Relaxed structures: WMoS2Se2

One point defect at a time was put into WMoS2Se2: Se vacancy (site 1 of 4); S-on-Se antisite (site 3 of 4); O interstitial. The perfect cell has 36 atoms. Its lattice was held, and the atoms relaxed.

WMoS2Se2 (P3m1), relaxed in r2SCAN+D3(BJ):
{"group": "P3m1", "cell": {"a": 3.232, "c": 25.418}, "sites": [["Mo", "1a", 0, 0, 0.1214], ["Mo", "1a", 0, 0, 0.6213], ["S", "1a", 0, 0, 0.3115], ["S", "1a", 0, 0, 0.9413], ["S", "1c", "2/3", "1/3", 0.0616], ["S", "1c", "2/3", "1/3", 0.5615], ["Se", "1a", 0, 0, 0.4383], ["Se", "1a", 0, 0, 0.8145], ["Se", "1c", "2/3", "1/3", 0.1879], ["Se", "1c", "2/3", "1/3", 0.6879], ["W", "1c", "2/3", "1/3", 0.3716], ["W", "1c", "2/3", "1/3", 0.8812]]}

A neutral Se vacancy (site 1 of 4) in WMoS2Se2 (P3m1), 36-atom cell, relaxed in r2SCAN+D3(BJ):
{"group": "P31m", "cell": {"a": 5.598, "c": 25.418}, "sites": [["Mo", "3c", 0, 0.3298, 0.8779], ["Mo", "3c", 0, 0.3333, 0.3791], ["S", "1a", 0, 0, 0.4389], ["S", "1a", 0, 0, 0.9365], ["S", "2b", "1/3", "2/3", 0.4389], ["S", "2b", "1/3", "2/3", 0.9376], ["S", "3c", 0, 0.333, 0.6892], ["S", "3c", 0, 0.3332, 0.0586], ["Se", "1a", 0, 0, 0.3126], ["Se", "2b", "1/3", "2/3", 0.3126], ["Se", "2b", "1/3", "2/3", 0.8111], ["Se", "3c", 0, 0.3334, 0.1855], ["Se", "3c", 0, 0.3334, 0.5623], ["W", "1a", 0, 0, 0.1188], ["W", "1a", 0, 0, 0.6291], ["W", "2b", "1/3", "2/3", 0.1187], ["W", "2b", "1/3", "2/3", 0.6292]]}

A neutral Se vacancy (site 1 of 4) in WMoS2Se2 (P3m1), 36-atom cell, relaxed in PBE+D3(BJ):
{"group": "P31m", "cell": {"a": 5.566, "c": 24.869}, "sites": [["Mo", "3c", 0, 0.6667, 0.621], ["Mo", "3c", 0, 0.6704, 0.122], ["S", "1a", 0, 0, 0.0614], ["S", "1a", 0, 0, 0.5594], ["S", "2b", "1/3", "2/3", 0.0606], ["S", "2b", "1/3", "2/3", 0.5594], ["S", "3c", 0, 0.6668, 0.9429], ["S", "3c", 0, 0.667, 0.3092], ["Se", "1a", 0, 0, 0.6897], ["Se", "2b", "1/3", "2/3", 0.1908], ["Se", "2b", "1/3", "2/3", 0.6897], ["Se", "3c", 0, 0.6666, 0.8118], ["Se", "3c", 0, 0.6667, 0.4404], ["W", "1a", 0, 0, 0.3713], ["W", "1a", 0, 0, 0.8808], ["W", "2b", "1/3", "2/3", 0.3712], ["W", "2b", "1/3", "2/3", 0.8809]]}

A neutral Se vacancy (site 1 of 4) in WMoS2Se2 (P3m1), 36-atom cell, relaxed in r2SCAN+rVV10:
{"group": "P31m", "cell": {"a": 5.604, "c": 25.578}, "sites": [["Mo", "3c", 0, 0.6667, 0.6209], ["Mo", "3c", 0, 0.6701, 0.1222], ["S", "1a", 0, 0, 0.0639], ["S", "1a", 0, 0, 0.5614], ["S", "2b", "1/3", "2/3", 0.0627], ["S", "2b", "1/3", "2/3", 0.5614], ["S", "3c", 0, 0.6668, 0.941], ["S", "3c", 0, 0.667, 0.311], ["Se", "1a", 0, 0, 0.6871], ["Se", "2b", "1/3", "2/3", 0.1886], ["Se", "2b", "1/3", "2/3", 0.6871], ["Se", "3c", 0, 0.6666, 0.4372], ["Se", "3c", 0, 0.6666, 0.8148], ["W", "1a", 0, 0, 0.3709], ["W", "1a", 0, 0, 0.8812], ["W", "2b", "1/3", "2/3", 0.3708], ["W", "2b", "1/3", "2/3", 0.8812]]}

A neutral S-on-Se antisite (site 3 of 4) in WMoS2Se2 (P3m1), 36-atom cell, relaxed in r2SCAN+D3(BJ):
{"group": "P31m", "cell": {"a": 5.598, "c": 25.418}, "sites": [["Mo", "1a", 0, 0, 0.3782], ["Mo", "1a", 0, 0, 0.879], ["Mo", "2b", "1/3", "2/3", 0.378], ["Mo", "2b", "1/3", "2/3", 0.8789], ["S", "1a", 0, 0, 0.0587], ["S", "1a", 0, 0, 0.1805], ["S", "1a", 0, 0, 0.6884], ["S", "2b", "1/3", "2/3", 0.0601], ["S", "2b", "1/3", "2/3", 0.6884], ["S", "3c", 0, 0.6664, 0.4379], ["S", "3c", 0, 0.6666, 0.9388], ["Se", "1a", 0, 0, 0.5615], ["Se", "2b", "1/3", "2/3", 0.1866], ["Se", "2b", "1/3", "2/3", 0.5615], ["Se", "3c", 0, 0.6667, 0.8124], ["Se", "3c", 0, 0.6673, 0.3115], ["W", "3c", 0, "2/3", 0.6283], ["W", "3c", 0, 0.6705, 0.1199]]}

A neutral S-on-Se antisite (site 3 of 4) in WMoS2Se2 (P3m1), 36-atom cell, relaxed in PBE+D3(BJ):
{"group": "P31m", "cell": {"a": 5.566, "c": 24.869}, "sites": [["Mo", "1a", 0, 0, 0.121], ["Mo", "1a", 0, 0, 0.6217], ["Mo", "2b", "1/3", "2/3", 0.121], ["Mo", "2b", "1/3", "2/3", 0.6219], ["S", "1a", 0, 0, 0.3097], ["S", "1a", 0, 0, 0.8173], ["S", "1a", 0, 0, 0.943], ["S", "2b", "1/3", "2/3", 0.3097], ["S", "2b", "1/3", "2/3", 0.9416], ["S", "3c", 0, 0.3334, 0.0595], ["S", "3c", 0, 0.3336, 0.5603], ["Se", "1a", 0, 0, 0.4409], ["Se", "2b", "1/3", "2/3", 0.4409], ["Se", "2b", "1/3", "2/3", 0.8108], ["Se", "3c", 0, 0.3324, 0.6906], ["Se", "3c", 0, 0.3333, 0.1897], ["W", "3c", 0, 0.3298, 0.8798], ["W", "3c", 0, 0.3333, 0.3717]]}

A neutral S-on-Se antisite (site 3 of 4) in WMoS2Se2 (P3m1), 36-atom cell, relaxed in r2SCAN+rVV10:
{"group": "P31m", "cell": {"a": 5.604, "c": 25.578}, "sites": [["Mo", "1a", 0, 0, 0.121], ["Mo", "1a", 0, 0, 0.6219], ["Mo", "2b", "1/3", "2/3", 0.1211], ["Mo", "2b", "1/3", "2/3", 0.622], ["S", "1a", 0, 0, 0.3119], ["S", "1a", 0, 0, 0.8198], ["S", "1a", 0, 0, 0.941], ["S", "2b", "1/3", "2/3", 0.3119], ["S", "2b", "1/3", "2/3", 0.9395], ["S", "3c", 0, 0.3334, 0.0615], ["S", "3c", 0, 0.3335, 0.5624], ["Se", "1a", 0, 0, 0.4381], ["Se", "2b", "1/3", "2/3", 0.4381], ["Se", "2b", "1/3", "2/3", 0.8137], ["Se", "3c", 0, 0.3327, 0.6882], ["Se", "3c", 0, 0.3333, 0.1872], ["W", "3c", 0, 0.3295, 0.8801], ["W", "3c", 0, "1/3", 0.3717]]}

A neutral O interstitial in WMoS2Se2 (P3m1), 36-atom cell, relaxed in r2SCAN+D3(BJ):
{"group": "P31m", "cell": {"a": 5.598, "c": 25.418}, "sites": [["Mo", "1a", 0, 0, 0.8763], ["Mo", "2b", "1/3", "2/3", 0.8763], ["Mo", "3c", 0, 0.3198, 0.3937], ["O", "1a", 0, 0, 0.3519], ["S", "1a", 0, 0, 0.0501], ["S", "1a", 0, 0, 0.4574], ["S", "2b", "1/3", "2/3", 0.0466], ["S", "2b", "1/3", "2/3", 0.4516], ["S", "3c", 0, 0.3331, 0.695], ["S", "3c", 0, 0.667, 0.9359], ["Se", "1a", 0, 0, 0.1693], ["Se", "1a", 0, 0, 0.2586], ["Se", "2b", "1/3", "2/3", 0.1759], ["Se", "2b", "1/3", "2/3", 0.3264], ["Se", "3c", 0, 0.3341, 0.5687], ["Se", "3c", 0, 0.6666, 0.8102], ["W", "1a", 0, 0, 0.6351], ["W", "2b", "1/3", "2/3", 0.6353], ["W", "3c", 0, 0.6527, 0.1076]]}

A neutral O interstitial in WMoS2Se2 (P3m1), 36-atom cell, relaxed in PBE+D3(BJ):
{"group": "P31m", "cell": {"a": 5.566, "c": 24.869}, "sites": [["Mo", "1a", 0, 0, 0.1247], ["Mo", "2b", "1/3", "2/3", 0.1246], ["Mo", "3c", 0, 0.6778, 0.6047], ["O", "1a", 0, 0, 0.6476], ["S", "1a", 0, 0, 0.5398], ["S", "1a", 0, 0, 0.9531], ["S", "2b", "1/3", "2/3", 0.545], ["S", "2b", "1/3", "2/3", 0.9569], ["S", "3c", 0, 0.3329, 0.0634], ["S", "3c", 0, 0.667, 0.3025], ["Se", "1a", 0, 0, 0.7385], ["Se", "1a", 0, 0, 0.8309], ["Se", "2b", "1/3", "2/3", 0.6744], ["Se", "2b", "1/3", "2/3", 0.823], ["Se", "3c", 0, 0.3335, 0.1927], ["Se", "3c", 0, 0.6658, 0.4328], ["W", "1a", 0, 0, 0.3641], ["W", "2b", "1/3", "2/3", 0.3638], ["W", "3c", 0, 0.3481, 0.8939]]}

A neutral O interstitial in WMoS2Se2 (P3m1), 36-atom cell, relaxed in r2SCAN+rVV10:
{"group": "P31m", "cell": {"a": 5.604, "c": 25.578}, "sites": [["Mo", "1a", 0, 0, 0.1236], ["Mo", "2b", "1/3", "2/3", 0.1235], ["Mo", "3c", 0, 0.6805, 0.6065], ["O", "1a", 0, 0, 0.6481], ["S", "1a", 0, 0, 0.5431], ["S", "1a", 0, 0, 0.9494], ["S", "2b", "1/3", "2/3", 0.5489], ["S", "2b", "1/3", "2/3", 0.9528], ["S", "3c", 0, 0.333, 0.0642], ["S", "3c", 0, 0.6669, 0.3055], ["Se", "1a", 0, 0, 0.7417], ["Se", "1a", 0, 0, 0.8307], ["Se", "2b", "1/3", "2/3", 0.6734], ["Se", "2b", "1/3", "2/3", 0.8242], ["Se", "3c", 0, 0.3334, 0.1894], ["Se", "3c", 0, 0.666, 0.4312], ["W", "1a", 0, 0, 0.3651], ["W", "2b", "1/3", "2/3", 0.3649], ["W", "3c", 0, 0.3472, 0.8921]]}
